Magnetic moments of Hf5CrSb9 (P4/n)

The starting structure is that of Zr5NiSb9 (P4/n), with Ni replaced by Cr, and Zr replaced by Hf.

VASP relaxed the atoms and the lattice in PBE, with PBE PAW potentials (Cr_pv, Sb, Hf_pv), a 520 eV cutoff, Gaussian smearing of 0.1 eV and 3×3×3 k-points along the computed cell's own vectors. The spins are collinear and spin–orbit coupling is left out, so no moment has an orbital part. An atom's moment is the part within a sphere round it, so the atoms' moments needn't add up to the cell's. In a test, such moments on V to Ni lay typically 0.2 to 0.4 μB from measured ordered moments. In a test, a search of spin orders like the one below ended with antiparallel spins for three in four known antiferromagnets, and with parallel ones for seven in eight ferromagnets.

Computing times, on virtual CPUs of a shared Intel Xeon server
Method | k-points | Work | Runs | Total CPU time
PBE (VASP) | 3×3×3 | 1 cell of 30 atoms, relaxed | 5 | 4.9 h
A total includes any relaxation, mostly from another method's geometry, and further runs for band edges, spin states, other properties or references, whose cells and meshes can differ.

The PBE formation energy is against the pure elements, each relaxed by the same method, and has no fitted corrections. In a test on known compounds, such values lay typically 0.05 eV per atom from measured enthalpies, and over 0.18 in one case of ten. It doesn't show whether the crystal is stable against other compounds.

Net spin moment of the 30-atom cell: PBE gives 0.00 μB
Formation energy: PBE gives −0.334 eV/atom
Volume: PBE gives 23.49 Å³ per atom

In PBE the state given has antiparallel spins that cancel, and no gap or one of under 0.1 eV. Its spins started with sizes of 3 μB on Cr. The crystal was first relaxed from a start with parallel spins, and one other pattern of signs was then tried at that geometry. That lay 55 meV per atom of Cr below the first state, so it was relaxed in its turn and is the one given. The first had parallel spins, with a net moment of 6.80 μB for this cell. An order that wasn't tried may lie lower. The relaxation kept the symmetry of the atoms and their starting spins. Any distortions of under 0.02 Å were then averaged out.

The crystal is tetragonal (P4/n). Its 30-atom cell in POSCAR format:
Hf5CrSb9
1.0
9.0496 0 0
0 9.0496 0
0 0 8.6038
Cr Sb Hf
2 18 10
Direct
0.5 0.5 0
0 0 0
0.7808 0.5897 0.9997
0.2192 0.4103 0.9997
0.2808 0.0897 0.0003
0.7192 0.9103 0.0003
0.4103 0.7808 0.0003
0.5897 0.2192 0.0003
0.9103 0.2808 0.9997
0.0897 0.7192 0.9997
0 0.5 0.3891
0.5 0 0.6109
0.1971 0.903 0.3769
0.8029 0.097 0.3769
0.6971 0.403 0.6231
0.3029 0.597 0.6231
0.097 0.1971 0.6231
0.903 0.8029 0.6231
0.597 0.6971 0.3769
0.403 0.3029 0.3769
0.5 0 0.2577
0 0.5 0.7423
0.2943 0.6053 0.2671
0.7057 0.3947 0.2671
0.7943 0.1053 0.7329
0.2057 0.8947 0.7329
0.3947 0.2943 0.7329
0.6053 0.7057 0.7329
0.8947 0.7943 0.2671
0.1053 0.2057 0.2671

Spin moments in μB, in the same order of atoms:
PBE: 3.18 −3.18 −0.02 −0.02 0.02 0.02 −0.02 −0.02 0.02 0.02 0.00 0.00 0.00 0.00 0.00 0.00 0.00 0.00 0.00 0.00 0.00 0.00 −0.04 −0.04 0.04 0.04 −0.04 −0.04 0.04 0.04